Crystal record: RuCo2PtSi8 (Pmmm)

This crystal was derived from RuCo2NiSi8 (Pmmm; itself made from NiSi2 by substitution) by replacing Ni by Pt.

The DFT code relaxed the cell in PBEsol, with the DFT code's soft PAW datasets, plane waves to 420 eV, Gaussian smearing of 0.1 eV. A copy was also relaxed with the machine-learned potential MACE-MPA-0 and r2SCAN+rVV10.

Computing times, on virtual CPUs of a shared Intel Xeon (Granite Rapids) server
Method | k-points | One run
PBEsol | 9×6×4 | 97 s on 1 CPU
r2SCAN+rVV10 | 9×6×4 | 2.1 min on 4 CPUs
MACE-MPA-0 | n/a | under 1 s on 1 CPU
One run is the wall time to compute the 12-atom cell from scratch, at fixed geometry with those k-points, plus any analysis of its bands, orbitals and charges, which differs between methods.

A machine-learned potential finds that this structure, once disturbed, distorts and gains at least 19 meV per atom. The density of states is a broadened average over interpolated bands, and can be 20% or more from the value at the Fermi level itself. The properties listed below are for a state with no moment on Co.

Orthorhombic, Pmmm (No. 47), with a = 3.792 Å, b = 5.792 Å, c = 7.558 Å
Si 2o (1/2, 0.276, 0), 4u (0, 0.275, 0.257), 2p (1/2, 0.269, 1/2)
Co 2t (1/2, 1/2, 0.248)
Pt 1a (0, 0, 0)
Ru 1c (0, 0, 1/2)

Property | PBEsol | MACE-MPA-0 | r2SCAN+rVV10
Formation energy (eV/atom) | −0.511 | −0.429 | −0.404
Volume per atom (Å³) | 13.83 | 14.25 | 13.76
Bulk modulus (GPa) | n/a | 160 | n/a
Density of states within 0.4 eV of E_F (states/eV per atom) | 0.33 | n/a | 0.29
Highest phonon at Γ (cm⁻¹) | 404 | 361 | n/a

It has no band gap in PBEsol.

At 0 K, PBEsol finds no imaginary vibration at the zone centre, though MACE-MPA-0 finds it unstable, with imaginary vibration in a supercell of 48 atoms (down to 112i cm⁻¹).